Relaxed structures: Rb2H2Te

In Rb2H2Te, every Te atom was replaced by S or Se. Each began in the structure of Rb2H2Te, and the atoms and the lattice relaxed within its symmetry.

Rb2H2Te (C2/c), relaxed in LDA (SIESTA):
{"group": "C2/c", "cell": {"a": 10.265, "b": 5.764, "c": 10.111, "beta": 111.46}, "sites": [["H", "8f", 0.2215, 0.2995, 0.4789], ["Rb", "8f", 0.1267, 0.2274, 0.1271], ["Te", "4e", 0, 0.2796, 0.75]]}

Rb2H2S (C2/c), relaxed in PBEsol (our DFT code):
{"group": "C2/c", "cell": {"a": 9.552, "b": 5.389, "c": 9.432, "beta": 111.24}, "sites": [["H", "8f", 0.2213, 0.3001, 0.4787], ["Rb", "8f", 0.1265, 0.2327, 0.1266], ["S", "4e", 0, 0.2771, 0.75]]}

Rb2H2S (C2/c), relaxed in LDA (SIESTA):
{"group": "C2/c", "cell": {"a": 9.437, "b": 5.244, "c": 9.178, "beta": 111.55}, "sites": [["H", "8f", 0.2163, 0.3013, 0.477], ["Rb", "8f", 0.1292, 0.2225, 0.1281], ["S", "4e", 0, 0.2874, 0.75]]}

Rb2H2Se (C2/c), relaxed in PBEsol (our DFT code):
{"group": "C2/c", "cell": {"a": 9.883, "b": 5.574, "c": 9.75, "beta": 111.14}, "sites": [["H", "8f", 0.2221, 0.2983, 0.4797], ["Rb", "8f", 0.1266, 0.2325, 0.1267], ["Se", "4e", 0, 0.2758, 0.75]]}

Rb2H2Se (C2/c), relaxed in LDA (SIESTA):
{"group": "C2/c", "cell": {"a": 9.726, "b": 5.435, "c": 9.521, "beta": 111.58}, "sites": [["H", "8f", 0.2192, 0.3022, 0.4782], ["Rb", "8f", 0.128, 0.2244, 0.1277], ["Se", "4e", 0, 0.2848, 0.75]]}

Rb2H2Se (C2/c), held on the lattice of Rb2H2Te, relaxed in r2SCAN (our DFT code):
{"group": "C2/c", "cell": {"a": 10.605, "b": 6.009, "c": 10.466, "beta": 110.74}, "sites": [["H", "8f", 0.2253, 0.2938, 0.4812], ["Rb", "8f", 0.1257, 0.2408, 0.1258], ["Se", "4e", 0, 0.2695, 0.75]]}

Rb2H2Se (C2/c), held on the lattice of Rb2H2Te, relaxed in PBEsol (our DFT code):
{"group": "C2/c", "cell": {"a": 10.461, "b": 5.91, "c": 10.325, "beta": 110.97}, "sites": [["H", "8f", 0.2245, 0.2954, 0.4797], ["Rb", "8f", 0.1258, 0.2403, 0.1256], ["Se", "4e", 0, 0.2729, 0.75]]}

Rb2H2Se (C2/c), held on the lattice of Rb2H2Te, relaxed in LDA (SIESTA):
{"group": "C2/c", "cell": {"a": 10.263, "b": 5.77, "c": 10.102, "beta": 111.44}, "sites": [["H", "8f", 0.2216, 0.2989, 0.4782], ["Rb", "8f", 0.1264, 0.2364, 0.126], ["Se", "4e", 0, 0.2769, 0.75]]}
